Relaxed structures: SnMoS4

Biaxial strain was applied to SnMoS4 in the (100) plane. Positive strain is tensile. Indices refer to the conventional cell of the ordered crystal (Cm). The atoms and the rest of the lattice relaxed, so that the only stress is the imposed one.

SnMoS4 (Cm), -1.5% biaxial strain in the (100) plane, relaxed in PBE+D3(BJ) (VASP):
{"group": "Cm", "cell": {"a": 11.577, "b": 3.304, "c": 6.147, "beta": 100.23}, "sites": [["Mo", "2a", 0.4948, 0, 0.4944], ["S", "2a", 0.1325, 0, 0.681], ["S", "2a", 0.1384, 0.5, 0.2511], ["S", "2a", 0.3632, 0, 0.1484], ["S", "2a", 0.3642, 0.5, 0.5955], ["Sn", "2a", 0.0049, 0, 0.9955]]}

SnMoS4 (Cm), -3% biaxial strain in the (100) plane, relaxed in PBE+D3(BJ) (VASP):
{"group": "Cm", "cell": {"a": 11.787, "b": 3.253, "c": 6.054, "beta": 100.25}, "sites": [["Mo", "2a", 0.4969, 0, 0.4968], ["S", "2a", 0.1326, 0, 0.6853], ["S", "2a", 0.1363, 0.5, 0.2481], ["S", "2a", 0.3641, 0, 0.1466], ["S", "2a", 0.3655, 0.5, 0.5962], ["Sn", "2a", 0.0027, 0, 0.993]]}

SnMoS4 (Cm), -4.5% biaxial strain in the (100) plane, relaxed in PBE+D3(BJ) (VASP):
{"group": "Cm", "cell": {"a": 11.992, "b": 3.203, "c": 5.96, "beta": 100.36}, "sites": [["Mo", "2a", 0.0013, 0.5, 0.5012], ["S", "2a", 0.1334, 0, 0.4042], ["S", "2a", 0.1351, 0.5, 0.8549], ["S", "2a", 0.3656, 0, 0.7545], ["S", "2a", 0.3673, 0.5, 0.3098], ["Sn", "2a", 0.4993, 0.5, 0.0094]]}

SnMoS4 (Cm), -4.5% biaxial strain in the (100) plane, other dimensions held, relaxed in PBE+D3(BJ) (VASP):
{"group": "Cm", "cell": {"a": 11.422, "b": 3.203, "c": 5.961, "beta": 99.98}, "sites": [["Mo", "2a", 0.4961, 0, 0.4977], ["S", "2a", 0.137, 0, 0.6866], ["S", "2a", 0.1414, 0.5, 0.2472], ["S", "2a", 0.3598, 0, 0.1442], ["S", "2a", 0.3605, 0.5, 0.5981], ["Sn", "2a", 0.0033, 0, 0.9922]]}
